Relaxed structures: Bi2Te2Se

In Bi2Te2Se, one Te atom in 14 was replaced by Br or I. All runs used one cell of 35 atoms, in which the atoms and the lattice relaxed.

Bi2Te2Se (R-3m), relaxed in r2SCAN+D3(BJ) (our DFT code):
{"group": "R-3m", "cell": {"a": 4.302, "c": 30.86}, "sites": [["Bi", "6c", 0, 0, 0.3932], ["Se", "3a", 0, 0, 0], ["Te", "6c", 0, 0, 0.2167]]}

Bi2Te2Se (R-3m), relaxed in rVV10 (our DFT code):
{"group": "R-3m", "cell": {"a": 4.393, "c": 30.555}, "sites": [["Bi", "6c", 0, 0, 0.3947], ["Se", "3a", 0, 0, 0], ["Te", "6c", 0, 0, 0.2136]]}

Bi2Te2Se (R-3m), relaxed in r2SCAN+D3(BJ)-ATM (our DFT code):
{"group": "R-3m", "cell": {"a": 4.307, "c": 31.017}, "sites": [["Bi", "6c", 0, 0, 0.3929], ["Se", "3a", 0, 0, 0], ["Te", "6c", 0, 0, 0.2172]]}

Bi2Te2Se (R-3m), relaxed in HSE06+D3(BJ) (our DFT code):
{"group": "R-3m", "cell": {"a": 4.236, "c": 29.626}, "sites": [["Bi", "6c", 0, 0, 0.3947], ["Se", "3a", 0, 0, 0], ["Te", "6c", 0, 0, 0.213]]}

Br substituting for Te in Bi2Te2Se (R-3m), 1 in 14, relaxed in r2SCAN+D3(BJ) (our DFT code):
{"group": "R3", "cell": {"a": 11.496, "c": 30.355}, "sites": [["Bi", "3a", 0, 0, 0.3957], ["Bi", "3a", 0, 0, 0.6079], ["Bi", "9b", 0.0447, 0.2367, 0.061], ["Bi", "9b", 0.0487, 0.2413, 0.2719], ["Bi", "9b", 0.1343, 0.7163, 0.3904], ["Bi", "9b", 0.1452, 0.7155, 0.6071], ["Br", "3a", 0, 0, 0.7783], ["Se", "3a", 0, 0, 0.0001], ["Se", "9b", 0.0474, 0.2377, 0.6667], ["Se", "9b", 0.1353, 0.7073, 0.0023], ["Te", "3a", 0, 0, 0.2169], ["Te", "9b", 0.0486, 0.2366, 0.883], ["Te", "9b", 0.0489, 0.24, 0.4507], ["Te", "9b", 0.1413, 0.7126, 0.7837], ["Te", "9b", 0.1431, 0.7145, 0.2169]]}

Br substituting for Te in Bi2Te2Se (R-3m), 1 in 14, relaxed in rVV10 (our DFT code):
{"group": "R3", "cell": {"a": 11.727, "c": 30.097}, "sites": [["Bi", "3a", 0, 0, 0.3938], ["Bi", "3a", 0, 0, 0.6028], ["Bi", "9b", 0.0485, 0.8118, 0.0611], ["Bi", "9b", 0.0495, 0.8016, 0.2749], ["Bi", "9b", 0.1408, 0.4255, 0.3963], ["Bi", "9b", 0.1416, 0.43, 0.6041], ["Br", "3a", 0, 0, 0.2189], ["Se", "3a", 0, 0, 0.9998], ["Se", "9b", 0.0405, 0.8023, 0.6644], ["Se", "9b", 0.1428, 0.429, 0.9997], ["Te", "3a", 0, 0, 0.7862], ["Te", "9b", 0.0464, 0.8081, 0.8798], ["Te", "9b", 0.0476, 0.8097, 0.4529], ["Te", "9b", 0.1423, 0.4264, 0.2129], ["Te", "9b", 0.1455, 0.4304, 0.7867]]}

Br substituting for Te in Bi2Te2Se (R-3m), 1 in 14, relaxed in r2SCAN+D3(BJ)-ATM (our DFT code):
{"group": "R3", "cell": {"a": 11.509, "c": 30.519}, "sites": [["Bi", "3a", 0, 0, 0.3954], ["Bi", "3a", 0, 0, 0.6081], ["Bi", "9b", 0.0447, 0.2366, 0.0607], ["Bi", "9b", 0.0488, 0.2414, 0.2722], ["Bi", "9b", 0.1341, 0.7163, 0.3902], ["Bi", "9b", 0.1453, 0.7156, 0.6073], ["Br", "3a", 0, 0, 0.7778], ["Se", "3a", 0, 0, 0], ["Se", "9b", 0.0474, 0.2376, 0.6667], ["Se", "9b", 0.1352, 0.7073, 0.0023], ["Te", "3a", 0, 0, 0.2175], ["Te", "9b", 0.0486, 0.2367, 0.8836], ["Te", "9b", 0.0489, 0.2399, 0.4501], ["Te", "9b", 0.1413, 0.7125, 0.7831], ["Te", "9b", 0.1431, 0.7145, 0.2175]]}

Br substituting for Te in Bi2Te2Se (R-3m), 1 in 14, relaxed in HSE06+D3(BJ) (our DFT code):
{"group": "R3", "cell": {"a": 11.289, "c": 29.345}, "sites": [["Bi", "3a", 0, 0, 0.3938], ["Bi", "3a", 0, 0, 0.6029], ["Bi", "9b", 0.049, 0.8121, 0.0611], ["Bi", "9b", 0.0496, 0.8014, 0.2747], ["Bi", "9b", 0.1406, 0.4266, 0.3961], ["Bi", "9b", 0.1415, 0.4301, 0.6043], ["Br", "3a", 0, 0, 0.2185], ["Se", "3a", 0, 0, 0.9998], ["Se", "9b", 0.0416, 0.8036, 0.6646], ["Se", "9b", 0.1422, 0.4282, 0.9998], ["Te", "3a", 0, 0, 0.7869], ["Te", "9b", 0.046, 0.8079, 0.8795], ["Te", "9b", 0.0481, 0.8103, 0.453], ["Te", "9b", 0.1425, 0.4267, 0.2125], ["Te", "9b", 0.1463, 0.4307, 0.7871]]}

Br substituting for Te in Bi2Te2Se (R-3m), 1 in 14, relaxed in LDA (CP2K):
{"group": "R3", "cell": {"a": 11.409, "c": 29.101}, "sites": [["Bi", "3a", 0, 0, 0.3936], ["Bi", "3a", 0, 0, 0.6035], ["Bi", "9b", 0.0487, 0.8115, 0.0608], ["Bi", "9b", 0.0495, 0.8016, 0.2749], ["Bi", "9b", 0.1406, 0.4257, 0.3959], ["Bi", "9b", 0.1418, 0.4301, 0.6046], ["Br", "3a", 0, 0, 0.2179], ["Se", "3a", 0, 0, 0.9997], ["Se", "9b", 0.0418, 0.8037, 0.6646], ["Se", "9b", 0.1427, 0.429, 0.9997], ["Te", "3a", 0, 0, 0.7872], ["Te", "9b", 0.0463, 0.8083, 0.8789], ["Te", "9b", 0.0472, 0.8096, 0.4539], ["Te", "9b", 0.1424, 0.427, 0.212], ["Te", "9b", 0.1454, 0.4302, 0.7875]]}

I substituting for Te in Bi2Te2Se (R-3m), 1 in 14, relaxed in r2SCAN+D3(BJ) (our DFT code):
{"group": "R3", "cell": {"a": 11.524, "c": 30.481}, "sites": [["Bi", "3a", 0, 0, 0.395], ["Bi", "3a", 0, 0, 0.6079], ["Bi", "9b", 0.0437, 0.2362, 0.0605], ["Bi", "9b", 0.0505, 0.2415, 0.2723], ["Bi", "9b", 0.1313, 0.7169, 0.3895], ["Bi", "9b", 0.1456, 0.716, 0.6073], ["I", "3a", 0, 0, 0.7838], ["Se", "3a", 0, 0, 0.9999], ["Se", "9b", 0.0474, 0.2371, 0.6668], ["Se", "9b", 0.1381, 0.7106, 0.0016], ["Te", "3a", 0, 0, 0.2175], ["Te", "9b", 0.0485, 0.239, 0.4498], ["Te", "9b", 0.0489, 0.2387, 0.8841], ["Te", "9b", 0.141, 0.7114, 0.7829], ["Te", "9b", 0.143, 0.7139, 0.2173]]}

I substituting for Te in Bi2Te2Se (R-3m), 1 in 14, relaxed in rVV10 (our DFT code):
{"group": "R3", "cell": {"a": 11.753, "c": 30.2}, "sites": [["Bi", "3a", 0, 0, 0.3938], ["Bi", "3a", 0, 0, 0.6034], ["Bi", "9b", 0.0491, 0.8122, 0.061], ["Bi", "9b", 0.0501, 0.7983, 0.2758], ["Bi", "9b", 0.1409, 0.4304, 0.6044], ["Bi", "9b", 0.1429, 0.4254, 0.396], ["I", "3a", 0, 0, 0.2139], ["Se", "3a", 0, 0, 0.9999], ["Se", "9b", 0.0444, 0.8056, 0.6651], ["Se", "9b", 0.1433, 0.4294, 0.9997], ["Te", "3a", 0, 0, 0.7859], ["Te", "9b", 0.0452, 0.8076, 0.8804], ["Te", "9b", 0.0468, 0.8095, 0.4526], ["Te", "9b", 0.1428, 0.4273, 0.2136], ["Te", "9b", 0.1432, 0.4276, 0.7857]]}

I substituting for Te in Bi2Te2Se (R-3m), 1 in 14, relaxed in r2SCAN+D3(BJ)-ATM (our DFT code):
{"group": "R3", "cell": {"a": 11.537, "c": 30.638}, "sites": [["Bi", "3a", 0, 0, 0.3947], ["Bi", "3a", 0, 0, 0.6082], ["Bi", "9b", 0.0437, 0.2362, 0.0602], ["Bi", "9b", 0.0505, 0.2416, 0.2725], ["Bi", "9b", 0.1313, 0.7169, 0.3893], ["Bi", "9b", 0.1457, 0.7161, 0.6075], ["I", "3a", 0, 0, 0.7834], ["Se", "3a", 0, 0, 0.9999], ["Se", "9b", 0.0475, 0.2371, 0.6668], ["Se", "9b", 0.1378, 0.7104, 0.0016], ["Te", "3a", 0, 0, 0.2181], ["Te", "9b", 0.0485, 0.2389, 0.4492], ["Te", "9b", 0.0489, 0.2386, 0.8846], ["Te", "9b", 0.141, 0.7114, 0.7823], ["Te", "9b", 0.143, 0.714, 0.2179]]}

I substituting for Te in Bi2Te2Se (R-3m), 1 in 14, relaxed in HSE06+D3(BJ) (our DFT code):
{"group": "R3", "cell": {"a": 11.309, "c": 29.454}, "sites": [["Bi", "3a", 0, 0, 0.3938], ["Bi", "3a", 0, 0, 0.6033], ["Bi", "9b", 0.0492, 0.8122, 0.0609], ["Bi", "9b", 0.0502, 0.7982, 0.2758], ["Bi", "9b", 0.1408, 0.4306, 0.6045], ["Bi", "9b", 0.1429, 0.4261, 0.3958], ["I", "3a", 0, 0, 0.214], ["Se", "3a", 0, 0, 0.9998], ["Se", "9b", 0.0458, 0.8072, 0.6653], ["Se", "9b", 0.1428, 0.4289, 0.9998], ["Te", "3a", 0, 0, 0.7865], ["Te", "9b", 0.0448, 0.8071, 0.88], ["Te", "9b", 0.0468, 0.8097, 0.4529], ["Te", "9b", 0.1429, 0.4273, 0.2132], ["Te", "9b", 0.1436, 0.4279, 0.786]]}

I substituting for Te in Bi2Te2Se (R-3m), 1 in 14, relaxed in LDA (CP2K):
{"group": "R3", "cell": {"a": 11.438, "c": 29.186}, "sites": [["Bi", "3a", 0, 0, 0.3937], ["Bi", "3a", 0, 0, 0.604], ["Bi", "9b", 0.0491, 0.8118, 0.0607], ["Bi", "9b", 0.0501, 0.7987, 0.2757], ["Bi", "9b", 0.1412, 0.4304, 0.6049], ["Bi", "9b", 0.1429, 0.4255, 0.3955], ["I", "3a", 0, 0, 0.213], ["Se", "3a", 0, 0, 0.9998], ["Se", "9b", 0.0458, 0.807, 0.6653], ["Se", "9b", 0.1433, 0.4294, 0.9997], ["Te", "3a", 0, 0, 0.7868], ["Te", "9b", 0.0451, 0.8079, 0.8794], ["Te", "9b", 0.0464, 0.8093, 0.4537], ["Te", "9b", 0.1428, 0.4272, 0.7865], ["Te", "9b", 0.143, 0.4278, 0.2126]]}
